Nb4AlN5 (C2/m)

This crystal was modelled from Nb4VN5 (C2/m; itself made from NbN by substitution) by replacing V by Al.

Structure relaxed by PBE in a DFT program. Relaxed separately: the machine-learned potential PET-OMat-S.

Computing times, on virtual CPUs of a shared Intel Xeon (Granite Rapids) server
Method | k-points | Work | Runs | Total CPU time
PBE | 10×10×10 | 4 cells of 10 atoms, relaxed | 30 | 1.7 h
r2SCAN | 10×10×10 | 4 cells of 10 atoms, fixed geometry | 14 | 42 min
HSE06 | 6×6×6 | 4 cells of 10 atoms, fixed geometry | 4 | 2.6 h
PET-OMat-S | n/a | 4 cells of 10 atoms, relaxed, with phonons and elastic constants | 229 | 1.1 min
This crystal was computed as one of a series. A total includes any relaxation, mostly from another method's geometry, and further runs for band edges, spin states, other properties or references, whose cells and meshes can differ.

A machine-learned potential finds that this structure, once disturbed, distorts and gains at least 9 meV per atom. The density of states is a broadened average over interpolated bands, and can be 20% or more from the value at the Fermi level itself.

The crystal is monoclinic (C2/m). Its primitive cell in POSCAR format:
Nb4AlN5
1.0
0 -3.0467 0
-5.2235 1.5233 -0.0674
-1.5113 1.5233 -6.5519
N Al Nb
5 1 4
Direct
0.0887 0.7753 0.4022
0.9113 0.2247 0.5978
0.6786 0.5872 0.7701
0.5 0 0
0.3214 0.4128 0.2299
0.5 0.5 0.5
0.3011 0.8955 0.7066
0.1117 0.309 0.9144
0.8883 0.691 0.0856
0.6989 0.1045 0.2934

Property | Method and value
Formation energy (eV/atom) | PBE gives −0.990, PET-OMat-S gives −0.992
Volume per atom (Å³) | PBE gives 10.40, PET-OMat-S gives 10.54
Bulk modulus (GPa) | PET-OMat-S gives 256
Density of states at E_F (states/eV per atom) | PBE gives 0.34

It has no band gap in PBE, and the states at the Fermi level are mainly Nb d.

At 0 K, PET-OMat-S finds it unstable, with imaginary vibration in a supercell of 40 atoms (down to 113i cm⁻¹).